Relaxed structures: Co2MnGa

In Co2MnGa, one Ga atom in 8 was replaced by Zn or Cd. All runs used one cell of 32 atoms, in which the atoms and the lattice relaxed.

Zn substituting for Ga in Co2MnGa (Fm-3m), 1 in 8, spin-polarized, relaxed in PBE (VASP):
{"group": "Fm-3m", "cell": {"a": 11.425}, "sites": [["Co", "32f", 0.125, 0.125, 0.375], ["Co", "32f", 0.1257, 0.1257, 0.1257], ["Ga", "4b", 0, 0, 0.5], ["Ga", "24d", 0, 0.25, 0.25], ["Mn", "8c", 0.25, 0.25, 0.25], ["Mn", "24e", 0, 0, 0.2489], ["Zn", "4a", 0, 0, 0]]}

Cd substituting for Ga in Co2MnGa (Fm-3m), 1 in 8, spin-polarized, relaxed in PBE (VASP):
{"group": "Fm-3m", "cell": {"a": 11.493}, "sites": [["Cd", "4a", 0, 0, 0], ["Co", "32f", 0.1251, 0.1251, 0.3749], ["Co", "32f", 0.1295, 0.1295, 0.1295], ["Ga", "4b", 0, 0, 0.5], ["Ga", "24d", 0, 0.25, 0.25], ["Mn", "8c", 0.25, 0.25, 0.25], ["Mn", "24e", 0, 0, 0.2506]]}
